Relaxed structures: Sn3TeSe3

One point defect at a time was put into Sn3TeSe3: Se vacancy (4-fold site); Se-on-Sn antisite (next to 4 Se and 2 Te); Se-on-Te antisite. The perfect cell has 28 atoms. Its lattice was held, and the atoms relaxed.

Sn3TeSe3 (P21/m), relaxed in PBEsol:
{"group": "P2_1/m", "cell": {"a": 8.795, "b": 3.992, "c": 11.663, "beta": 92.88}, "sites": [["Se", "2e", 0.1174, 0.75, 0.865], ["Se", "2e", 0.1578, 0.75, 0.3765], ["Se", "2e", 0.3967, 0.25, 0.6155], ["Sn", "2e", 0.1195, 0.75, 0.1396], ["Sn", "2e", 0.3415, 0.25, 0.8537], ["Sn", "2e", 0.3708, 0.25, 0.3796], ["Te", "2e", 0.3808, 0.25, 0.1211]]}

A neutral Se vacancy (4-fold site) in Sn3TeSe3 (P21/m), 28-atom cell, relaxed in r2SCAN:
27
Lattice="0 -8.1185 0 8.9543 0 0.0021 -0.4617 4.0592 11.6723" pbc="T T T"
Te 3.307 -7.066 1.378
Se 7.803 -3.008 1.529
Sn 1.052 -0.924 1.519
Sn 1.049 -5.023 1.648
Te 3.264 -2.998 1.584
Sn 5.883 -0.991 1.626
Se 7.782 -7.071 1.728
Sn 5.941 -5.044 1.686
Se 1.179 -0.662 4.387
Se 1.279 -4.856 4.512
Se 5.208 -1.497 4.49
Sn 3.186 1.232 4.536
Sn 2.809 -2.667 4.561
Sn 5.4 -5.258 6.975
Sn 5.346 -1.181 7.147
Se 3.249 -3.02 7.19
Se 7.237 0.724 7.226
Se 7.277 -3.042 7.311
Se 3.311 0.713 7.349
Sn 7.489 -3.08 9.975
Sn 2.59 -3.034 9.986
Sn 2.688 0.981 9.995
Sn 7.432 0.972 9.954
Se 0.727 3.036 9.962
Te 5.19 3.025 10.073
Se 0.701 -1.015 10.185
Te 5.221 -1.039 10.346

A neutral Se vacancy (4-fold site) in Sn3TeSe3 (P21/m), 28-atom cell, relaxed in PBEsol:
27
Lattice="0 -7.9831 0 8.7949 0 -0.0491 -0.5202 3.9916 11.6518" pbc="T T T"
Te 3.326 -6.929 1.354
Se 7.729 -2.933 1.446
Te 3.284 -2.952 1.518
Sn 1.008 -0.907 1.455
Se 7.719 -6.935 1.587
Sn 0.984 -4.937 1.609
Sn 5.762 -4.941 1.628
Sn 5.693 -0.968 1.579
Se 1.148 -0.603 4.313
Se 1.245 -4.819 4.451
Sn 2.739 -2.633 4.502
Se 5.126 -1.468 4.453
Sn 3.224 1.195 4.483
Sn 5.187 -5.175 6.977
Sn 5.192 -1.159 7.14
Se 3.094 -3.003 7.158
Se 7.081 0.738 7.206
Se 7.094 -3.041 7.295
Se 3.126 0.675 7.309
Sn 2.55 -2.981 9.949
Sn 7.28 0.972 9.938
Sn 7.306 -3.025 9.977
Sn 2.616 0.957 9.988
Se 0.591 2.985 9.997
Te 4.976 2.977 10.071
Se 0.576 -1.007 10.216
Te 5.012 -1.014 10.298

A neutral Se-on-Sn antisite (next to 4 Se and 2 Te) in Sn3TeSe3 (P21/m), 28-atom cell, relaxed in r2SCAN:
28
Lattice="0 -8.1185 0 8.9543 0 0.0021 -0.4617 4.0592 11.6723" pbc="T T T"
Te 3.386 -7.178 1.436
Te 3.386 -2.97 1.436
Sn 5.806 -1.015 1.643
Se 7.648 -7.175 1.676
Sn 5.892 -5.074 1.693
Se 7.648 -2.973 1.676
Sn 0.974 -1.015 1.732
Se 1.296 -5.074 1.909
Se 1.267 -5.074 4.203
Se 5.191 -1.015 4.431
Se 5.232 -5.074 4.48
Sn 3.206 -2.981 4.45
Se 1.27 -1.015 4.463
Sn 3.206 0.951 4.45
Sn 5.4 -5.074 7.189
Se 3.325 -3.09 7.166
Sn 5.406 -1.015 7.246
Se 3.325 1.061 7.166
Se 7.25 -3.067 7.252
Se 7.25 1.037 7.252
Sn 2.542 -3.029 9.944
Sn 2.542 1 9.944
Sn 7.434 -3.053 10.031
Sn 7.434 1.023 10.031
Se 0.692 3.044 9.999
Se 0.617 -1.015 10.098
Te 5.166 -1.015 10.245
Te 5.106 3.044 10.199

A neutral Se-on-Sn antisite (next to 4 Se and 2 Te) in Sn3TeSe3 (P21/m), 28-atom cell, relaxed in PBEsol:
28
Lattice="0 -7.9831 0 8.7949 0 -0.0491 -0.5202 3.9916 11.6518" pbc="T T T"
Te 3.321 -7.052 1.373
Te 3.321 -2.927 1.373
Se 7.612 -7.003 1.57
Se 7.612 -2.976 1.57
Sn 0.935 -0.998 1.649
Sn 5.75 -0.998 1.628
Sn 5.72 -4.989 1.665
Se 1.213 -4.989 1.764
Se 1.198 -4.989 4.103
Se 5.173 -4.989 4.439
Sn 3.142 -2.946 4.38
Se 1.207 -0.998 4.378
Se 5.144 -0.998 4.397
Sn 3.142 0.95 4.38
Se 3.153 -3.031 7.116
Se 3.153 1.035 7.116
Sn 5.229 -4.989 7.186
Sn 5.228 -0.998 7.218
Se 7.099 -3 7.262
Se 7.099 1.004 7.262
Sn 2.505 -2.986 9.893
Sn 2.505 0.99 9.893
Sn 7.258 -2.997 10.034
Sn 7.258 1.001 10.034
Se 0.534 2.994 10.077
Te 4.924 -0.998 10.221
Te 4.905 2.994 10.194
Se 0.509 -0.998 10.264

A neutral Se-on-Te antisite in Sn3TeSe3 (P21/m), 28-atom cell, relaxed in r2SCAN:
28
Lattice="0 -8.1185 0 8.9543 0 0.0021 -0.4617 4.0592 11.6723" pbc="T T T"
Te 3.282 -7.106 1.466
Te 3.282 -3.042 1.466
Se 7.747 -7.109 1.666
Sn 1.017 -5.074 1.664
Sn 5.89 -5.074 1.678
Se 7.747 -3.039 1.666
Sn 1.027 -1.015 1.709
Sn 5.874 -1.015 1.722
Se 1.265 -5.074 4.435
Se 5.158 -5.074 4.502
Sn 3.13 -3.066 4.47
Se 1.305 -1.015 4.5
Se 5.149 -1.015 4.466
Sn 3.13 1.036 4.47
Se 3.36 -3.111 7.204
Se 7.215 -3.121 7.211
Sn 5.419 -1.015 7.218
Se 3.36 1.081 7.204
Se 7.215 1.091 7.211
Sn 5.35 -5.074 7.252
Sn 7.396 -3.118 9.994
Sn 2.585 -3.037 9.984
Se 0.8 -1.015 9.953
Sn 2.585 1.007 9.984
Sn 7.396 1.089 9.994
Se 5.382 3.044 10.049
Se 0.676 3.044 10.067
Te 5.157 -1.015 10.235

A neutral Se-on-Te antisite in Sn3TeSe3 (P21/m), 28-atom cell, relaxed in PBEsol:
28
Lattice="0 -7.9831 0 8.7949 0 -0.0491 -0.5202 3.9916 11.6518" pbc="T T T"
Te 3.292 -6.985 1.394
Te 3.292 -2.994 1.394
Se 7.69 -6.989 1.532
Se 7.69 -2.99 1.532
Sn 0.978 -4.989 1.573
Sn 0.978 -0.998 1.632
Sn 5.698 -0.998 1.569
Sn 5.712 -4.989 1.685
Se 1.211 -4.989 4.344
Sn 3.088 -3.002 4.408
Se 1.224 -0.998 4.398
Se 5.111 -0.998 4.406
Sn 3.088 1.006 4.408
Se 5.114 -4.989 4.486
Se 7.058 -3.051 7.241
Se 3.166 -3.031 7.163
Sn 5.226 -0.998 7.183
Se 3.166 1.035 7.163
Se 7.058 1.056 7.241
Sn 5.171 -4.989 7.262
Sn 2.553 -3.008 9.948
Sn 2.553 1.012 9.948
Sn 7.221 -3.045 10.011
Sn 7.221 1.049 10.011
Se 0.645 -0.998 10.06
Se 0.563 2.994 10.103
Se 5.105 2.994 10.127
Te 4.974 -0.998 10.218
